Relaxed structures: In5Al3N8

In In5Al3N8, one In atom in 15 (site 1 of 5) was replaced by Hg or Pb. All runs used one cell of 48 atoms, in which the atoms and the lattice relaxed.

In5Al3N8 (P3m1), relaxed in PBE (VASP):
{"group": "P3m1", "cell": {"a": 3.399, "c": 22.335}, "sites": [["Al", "1b", "1/3", "2/3", 0.2546], ["Al", "1b", "1/3", "2/3", 0.4984], ["Al", "1b", "1/3", "2/3", 0.7423], ["In", "1b", "1/3", "2/3", 0.9994], ["In", "1c", "2/3", "1/3", 0.1336], ["In", "1c", "2/3", "1/3", 0.3772], ["In", "1c", "2/3", "1/3", 0.621], ["In", "1c", "2/3", "1/3", 0.8649], ["N", "1b", "1/3", "2/3", 0.1705], ["N", "1b", "1/3", "2/3", 0.4144], ["N", "1b", "1/3", "2/3", 0.6582], ["N", "1b", "1/3", "2/3", 0.9023], ["N", "1c", "2/3", "1/3", 0.0365], ["N", "1c", "2/3", "1/3", 0.2784], ["N", "1c", "2/3", "1/3", 0.5222], ["N", "1c", "2/3", "1/3", 0.766]]}

Hg substituting for In (site 1 of 5) in In5Al3N8 (P3m1), 1 in 15, spin-polarized, relaxed in PBE (VASP):
{"group": "P31m", "cell": {"a": 5.875, "c": 22.476}, "sites": [["Al", "3c", 0, 0.6669, 0.7445], ["Al", "3c", 0, 0.6671, 0.502], ["Al", "3c", 0, 0.6675, 0.2594], ["Hg", "1a", 0, 0, 0.1406], ["In", "1a", 0, 0, 0.3791], ["In", "1a", 0, 0, 0.6227], ["In", "1a", 0, 0, 0.8654], ["In", "2b", "1/3", "2/3", 0.1363], ["In", "2b", "1/3", "2/3", 0.3806], ["In", "2b", "1/3", "2/3", 0.6225], ["In", "2b", "1/3", "2/3", 0.8649], ["In", "3c", 0, 0.6658, 0.9996], ["N", "1a", 0, 0, 0.2411], ["N", "1a", 0, 0, 0.4779], ["N", "1a", 0, 0, 0.7208], ["N", "1a", 0, 0, 0.9621], ["N", "2b", "1/3", "2/3", 0.2345], ["N", "2b", "1/3", "2/3", 0.4787], ["N", "2b", "1/3", "2/3", 0.7209], ["N", "2b", "1/3", "2/3", 0.9611], ["N", "3c", 0, 0.6541, 0.0948], ["N", "3c", 0, 0.6641, 0.3431], ["N", "3c", 0, 0.6669, 0.5856], ["N", "3c", 0, 0.6672, 0.8281]]}

Pb substituting for In (site 1 of 5) in In5Al3N8 (P3m1), 1 in 15, relaxed in PBE (VASP):
{"group": "P31m", "cell": {"a": 5.897, "c": 22.478}, "sites": [["Al", "3c", 0, 0.6638, 0.2604], ["Al", "3c", 0, 0.667, 0.5025], ["Al", "3c", 0, 0.6671, 0.7446], ["In", "1a", 0, 0, 0.3798], ["In", "1a", 0, 0, 0.6228], ["In", "1a", 0, 0, 0.8652], ["In", "2b", "1/3", "2/3", 0.1362], ["In", "2b", "1/3", "2/3", 0.3811], ["In", "2b", "1/3", "2/3", 0.6228], ["In", "2b", "1/3", "2/3", 0.8643], ["In", "3c", 0, 0.6648, 0.9979], ["N", "1a", 0, 0, 0.2392], ["N", "1a", 0, 0, 0.4783], ["N", "1a", 0, 0, 0.7209], ["N", "1a", 0, 0, 0.9624], ["N", "2b", "1/3", "2/3", 0.2352], ["N", "2b", "1/3", "2/3", 0.4789], ["N", "2b", "1/3", "2/3", 0.721], ["N", "2b", "1/3", "2/3", 0.961], ["N", "3c", 0, 0.6571, 0.0955], ["N", "3c", 0, 0.6649, 0.3436], ["N", "3c", 0, 0.6668, 0.5859], ["N", "3c", 0, 0.6675, 0.8281], ["Pb", "1a", 0, 0, 0.1348]]}
